Relaxed structures: Mo2ReS6

In Mo2ReS6, a fraction x of the Mo atoms was replaced by W. Every composition used one cell of 9 atoms with 2 of these sites, and the atoms and the lattice relaxed.

Mo2ReS6 (Cm), relaxed in r2SCAN+rVV10 (VASP):
{"group": "Cm", "cell": {"a": 16.672, "b": 3.167, "c": 6.395, "beta": 106.64}, "sites": [["Mo", "2a", 0.1723, 0.5, 0.0008], ["Mo", "2a", 0.3326, 0, 0.0009], ["Re", "2a", 0.4945, 0.5, 0.0005], ["S", "2a", 0.0288, 0.5, 0.7573], ["S", "2a", 0.082, 0.5, 0.2439], ["S", "2a", 0.1953, 0, 0.7447], ["S", "2a", 0.2517, 0, 0.2564], ["S", "2a", 0.3604, 0.5, 0.7456], ["S", "2a", 0.4165, 0.5, 0.2559]]}

Mo2ReS6 (Cm), relaxed in rev-vdW-DF2 (CP2K):
{"group": "Cm", "cell": {"a": 16.539, "b": 3.162, "c": 6.335, "beta": 106.78}, "sites": [["Mo", "2a", 0.1711, 0.5, 0.0008], ["Mo", "2a", 0.3331, 0, 0.0009], ["Re", "2a", 0.4955, 0.5, 0.0007], ["S", "2a", 0.0272, 0.5, 0.7493], ["S", "2a", 0.0827, 0.5, 0.252], ["S", "2a", 0.1942, 0, 0.7382], ["S", "2a", 0.2523, 0, 0.2625], ["S", "2a", 0.3601, 0.5, 0.7392], ["S", "2a", 0.4179, 0.5, 0.2624]]}

MoWReS6 (Cm), relaxed in r2SCAN+rVV10 (VASP):
{"group": "Cm", "cell": {"a": 16.47, "b": 3.201, "c": 6.411, "beta": 106.63}, "sites": [["Mo", "2a", 0.332, 0, 0.0004], ["Re", "2a", 0.0008, 0, 0.0007], ["S", "2a", 0.0275, 0.5, 0.7517], ["S", "2a", 0.0828, 0.5, 0.2497], ["S", "2a", 0.1932, 0, 0.7461], ["S", "2a", 0.2501, 0, 0.2553], ["S", "2a", 0.362, 0.5, 0.7504], ["S", "2a", 0.4177, 0.5, 0.2506], ["W", "2a", 0.1679, 0.5, 0.001]]}

MoWReS6 (Cm), relaxed in rev-vdW-DF2 (CP2K):
{"group": "Cm", "cell": {"a": 16.41, "b": 3.174, "c": 6.368, "beta": 106.61}, "sites": [["Mo", "2a", 0.1677, 0.5, 0.9996], ["Re", "2a", 0.499, 0.5, 0.9991], ["S", "2a", 0.0814, 0, 0.7431], ["S", "2a", 0.1381, 0, 0.256], ["S", "2a", 0.2494, 0.5, 0.7391], ["S", "2a", 0.3074, 0.5, 0.2595], ["S", "2a", 0.4167, 0, 0.7426], ["S", "2a", 0.4734, 0, 0.2561], ["W", "2a", 0.3328, 0, 0.9989]]}

W2ReS6 (Cm), relaxed in PBE+D3(BJ) (VASP):
{"group": "Cm", "cell": {"a": 16.24, "b": 3.143, "c": 6.302, "beta": 106.47}, "sites": [["Re", "2a", 0.4999, 0.5, 0.9989], ["S", "2a", 0.0816, 0, 0.7378], ["S", "2a", 0.1391, 0, 0.2612], ["S", "2a", 0.2488, 0.5, 0.7359], ["S", "2a", 0.307, 0.5, 0.2629], ["S", "2a", 0.4163, 0, 0.7369], ["S", "2a", 0.4739, 0, 0.2617], ["W", "2a", 0.1666, 0.5, 0.9995], ["W", "2a", 0.3329, 0, 0.9992]]}
